IrNi2CuAl2 (P-4m2)

This crystal was modelled from IrPt2CuAl2 (P-4m2; itself made from Al2Cu by substitution) by replacing Pt by Ni.

PBEsol: plane-wave DFT (VASP), gave the structure
MACE-MPA-0: machine-learned potential, relaxed for itself

Computing times, on virtual CPUs of a shared server
Method | k-points | One run
PBEsol (VASP) | 9×9×8 | 80 s on 1 CPU
MACE-MPA-0 | n/a | under 1 s on 1 CPU
One run is the wall time to compute the 6-atom cell from scratch, at fixed geometry with those k-points, plus any analysis of its bands, orbitals and charges, which differs between methods.

A machine-learned potential finds that this structure, once disturbed, distorts and gains at least 56 meV per atom. The density of states is a broadened average over interpolated bands, and can be 20% or more from the value at the Fermi level itself. In a related crystal, the density of states at E_F still moved on a denser k-mesh. The properties listed below are for a state with no moment on Ni.

data_IrNi2CuAl2
_symmetry_space_group_name_H-M 'P-4m2'
_symmetry_Int_Tables_number 115
_cell_length_a 4.148
_cell_length_b 4.148
_cell_length_c 5.192
_cell_angle_alpha 90
_cell_angle_beta 90
_cell_angle_gamma 90
loop_
_atom_site_label
_atom_site_fract_x
_atom_site_fract_y
_atom_site_fract_z
Al1 0 0.5 0.2601
Cu1 0 0 0.5
Ir1 0 0 0
Ni1 0.5 0 0.2559

Property | Method and value
Formation energy (eV/atom) | PBEsol gives −0.099, MACE-MPA-0 gives −0.126
Volume per atom (Å³) | PBEsol gives 14.89, MACE-MPA-0 gives 15.47
Density of states at E_F (states/eV per atom) | PBEsol gives 0.65

It has no band gap in PBEsol, and the states at the Fermi level are mainly Ni d and Ir d.

At 0 K, MACE-MPA-0 finds it unstable, with imaginary vibration at the zone centre (down to 52i cm⁻¹).